Relaxed structures: Cs2IBr

One point defect at a time was put into strained Cs2IBr: Br vacancy; I-on-Br antisite. The perfect cell has 32 atoms. Its lattice was held, and the atoms relaxed.

A neutral Br vacancy in Cs2IBr (I4/mmm), under -0.8% of biaxial strain in the (001) plane, 32-atom cell, spin-polarized, relaxed in PBEsol (GPAW):
{"group": "I4/mmm", "cell": {"a": 12.331, "c": 17.66}, "sites": [["Br", "2b", 0, 0, 0.5], ["Br", "4c", 0, 0.5, 0], ["Br", "8f", 0.25, 0.25, 0.25], ["Cs", "16n", 0, 0.2495, 0.3754], ["Cs", "16n", 0, 0.2526, 0.1265], ["I", "4d", 0, 0.5, 0.25], ["I", "4e", 0, 0, 0.2495], ["I", "8h", 0.2489, 0.2489, 0]]}

A neutral I-on-Br antisite in Cs2IBr (I4/mmm), under -0.8% of biaxial strain in the (001) plane, 32-atom cell, relaxed in PBEsol (GPAW):
{"group": "I4/mmm", "cell": {"a": 12.331, "c": 17.66}, "sites": [["Br", "2b", 0, 0, 0.5], ["Br", "4c", 0, 0.5, 0], ["Br", "8f", 0.25, 0.25, 0.25], ["Cs", "16n", 0, 0.2492, 0.3754], ["Cs", "16n", 0, 0.2536, 0.1268], ["I", "2a", 0, 0, 0], ["I", "4d", 0, 0.5, 0.25], ["I", "4e", 0, 0, 0.25], ["I", "8h", 0.2499, 0.2499, 0.5]]}
